Relaxed structures: KLaTe2

In KLaTe2, every La atom was replaced by Sc or Y. Each began in the structure of KLaTe2, and the atoms and the lattice relaxed within its symmetry.

KLaTe2 (R-3m), relaxed in LDA (GPAW):
{"group": "R-3m", "cell": {"a": 4.59, "c": 23.602}, "sites": [["K", "3b", 0, 0, 0.5], ["La", "3a", 0, 0, 0], ["Te", "6c", 0, 0, 0.2593]]}

KLaTe2 (R-3m), relaxed in LAK (VASP):
{"group": "R-3m", "cell": {"a": 4.773, "c": 24.6}, "sites": [["K", "3b", 0, 0, 0.5], ["La", "3a", 0, 0, 0], ["Te", "6c", 0, 0, 0.2597]]}

KScTe2 (R-3m), relaxed in LDA (GPAW):
{"group": "R-3m", "cell": {"a": 4.174, "c": 23.702}, "sites": [["K", "3b", 0, 0, 0.5], ["Sc", "3a", 0, 0, 0], ["Te", "6c", 0, 0, 0.266]]}

KScTe2 (R-3m), relaxed in LAK (VASP):
{"group": "R-3m", "cell": {"a": 4.371, "c": 24.449}, "sites": [["K", "3b", 0, 0, 0.5], ["Sc", "3a", 0, 0, 0], ["Te", "6c", 0, 0, 0.2666]]}

KYTe2 (R-3m), relaxed in PBEsol (VASP):
{"group": "R-3m", "cell": {"a": 4.421, "c": 24.336}, "sites": [["K", "3b", 0, 0, 0.5], ["Te", "6c", 0, 0, 0.2632], ["Y", "3a", 0, 0, 0]]}

KYTe2 (R-3m), relaxed in LAK (VASP):
{"group": "R-3m", "cell": {"a": 4.554, "c": 24.616}, "sites": [["K", "3b", 0, 0, 0.5], ["Te", "6c", 0, 0, 0.2628], ["Y", "3a", 0, 0, 0]]}

KYTe2 (R-3m), held on the lattice of KLaTe2, relaxed in PBEsol (VASP):
{"group": "R-3m", "cell": {"a": 4.645, "c": 24.196}, "sites": [["K", "3b", 0, 0, 0.5], ["Te", "6c", 0, 0, 0.266], ["Y", "3a", 0, 0, 0]]}

KYTe2 (R-3m), held on the lattice of KLaTe2, relaxed in LAK (VASP):
{"group": "R-3m", "cell": {"a": 4.773, "c": 24.601}, "sites": [["K", "3b", 0, 0, 0.5], ["Te", "6c", 0, 0, 0.2654], ["Y", "3a", 0, 0, 0]]}

KYTe2 (R-3m), held on the lattice of KLaTe2, relaxed in LDA (CP2K):
{"group": "R-3m", "cell": {"a": 4.598, "c": 23.752}, "sites": [["K", "3b", 0, 0, 0.5], ["Te", "6c", 0, 0, 0.2649], ["Y", "3a", 0, 0, 0]]}
